Relaxed structures: LaFeCoB2

Films of LaFeCoB2 with (100) faces were cut to different thicknesses. Each has the bulk's composition, and bare surfaces. The in-plane lattice was held at the bulk's, and all atoms relaxed.

LaFeCoB2 (I-4m2), relaxed in PBEsol:
{"group": "I-4m2", "cell": {"a": 3.63, "c": 9.891}, "sites": [["B", "4e", 0, 0, 0.3271], ["Co", "2d", 0, 0.5, 0.75], ["Fe", "2c", 0, 0.5, 0.25], ["La", "2a", 0, 0, 0]]}

The (100) surface of LaFeCoB2 (I-4m2), 5.4 Å film, relaxed in r2SCAN:
15
Lattice="3.6536 0 0 0 10.0363 0 0 0 16.6301" pbc="T T F"
La 1.827 5.038 6.295
B 1.827 1.93 6.61
Fe 0 2.648 6.61
Co 0 7.428 6.658
B 1.827 8.103 6.678
La 0 0.055 8.315
Co 1.827 2.751 8.315
B 0 3.556 8.315
B 0 6.403 8.315
Fe 1.827 7.194 8.315
B 1.827 1.93 10.02
Fe 0 2.648 10.02
Co 0 7.428 9.972
B 1.827 8.103 9.952
La 1.827 5.038 10.335

The (100) surface of LaFeCoB2 (I-4m2), 5.4 Å film, relaxed in PBEsol (doubtful: this method may have relaxed the cell to another structure than the given one):
15
Lattice="3.6301 0 0 0 9.891 0 0 0 16.6301" pbc="T T F"
La 1.815 4.969 6.217
B 1.815 1.968 6.685
Fe 0 2.711 6.707
B 1.815 7.935 6.741
Co 0 7.199 6.769
La 0 0.046 8.315
Co 1.815 2.902 8.315
B 0 3.928 8.315
B 0 5.877 8.315
Fe 1.815 6.92 8.315
B 1.815 1.968 9.945
Fe 0 2.711 9.923
Co 0 7.199 9.861
B 1.815 7.935 9.889
La 1.815 4.969 10.413

The (100) surface of LaFeCoB2 (I-4m2), 5.4 Å film, relaxed in r2SCAN+rVV10:
15
Lattice="3.6451 0 0 0 9.9856 0 0 0 16.6301" pbc="T T F"
La 1.823 5.012 6.289
B 1.823 1.913 6.613
Fe 0 2.641 6.611
Co 0 7.383 6.657
B 1.823 8.07 6.682
La 0 0.052 8.315
Co 1.823 2.741 8.315
B 0 3.554 8.315
B 0 6.355 8.315
Fe 1.823 7.156 8.315
B 1.823 8.07 9.948
B 1.823 1.913 10.017
Fe 0 2.641 10.02
Co 0 7.383 9.973
La 1.823 5.012 10.342

The (100) surface of LaFeCoB2 (I-4m2), 7.3 Å film, relaxed in r2SCAN:
20
Lattice="3.6536 0 0 0 10.0363 0 0 0 18.4451" pbc="T T F"
La 1.827 5.05 6.415
B 1.827 2.074 6.589
B 1.827 7.899 6.636
Fe 0 2.702 6.668
Co 0 7.374 6.736
La 0 0.009 7.968
Co 1.827 2.681 8.395
B 0 3.482 8.43
Fe 1.827 7.337 8.446
B 0 6.555 8.473
B 1.827 1.537 9.972
Fe 0 2.318 10
B 1.827 8.5 10.015
Co 0 7.699 10.05
La 1.827 5.028 10.477
Co 1.827 2.355 11.709
B 0 2.881 11.809
Fe 1.827 7.72 11.777
B 0 7.093 11.856
La 0 0.032 12.03

The (100) surface of LaFeCoB2 (I-4m2), 7.3 Å film, relaxed in PBEsol:
20
Lattice="3.6301 0 0 0 9.891 0 0 0 18.4451" pbc="T T F"
La 1.815 4.964 6.458
B 1.815 2.083 6.653
B 1.815 7.766 6.693
Fe 0 2.704 6.751
Co 0 7.213 6.797
La 0 0.01 7.963
Co 1.815 2.685 8.468
B 0 3.577 8.484
B 0 6.315 8.509
Fe 1.815 7.193 8.503
B 1.815 1.369 9.936
Fe 0 2.247 9.942
Co 0 7.631 9.978
B 1.815 8.522 9.961
La 1.815 4.956 10.482
Co 1.815 2.267 11.649
Fe 1.815 7.65 11.694
B 0 2.82 11.753
B 0 7.028 11.792
La 0 0.019 11.987

The (100) surface of LaFeCoB2 (I-4m2), 7.3 Å film, relaxed in r2SCAN+rVV10:
20
Lattice="3.6451 0 0 0 9.9856 0 0 0 18.4451" pbc="T T F"
La 1.823 5.025 6.415
B 1.823 2.058 6.594
B 1.823 7.868 6.64
Fe 0 2.691 6.672
Co 0 7.334 6.739
La 0 0.009 7.976
Co 1.823 2.669 8.399
B 0 3.478 8.433
Fe 1.823 7.298 8.449
B 0 6.507 8.474
B 1.823 1.514 9.971
Fe 0 2.306 9.996
Co 0 7.662 10.046
B 1.823 8.471 10.013
La 1.823 5.002 10.47
Co 1.823 2.341 11.706
B 0 2.875 11.805
Fe 1.823 7.684 11.774
B 0 7.051 11.852
La 0 0.032 12.031
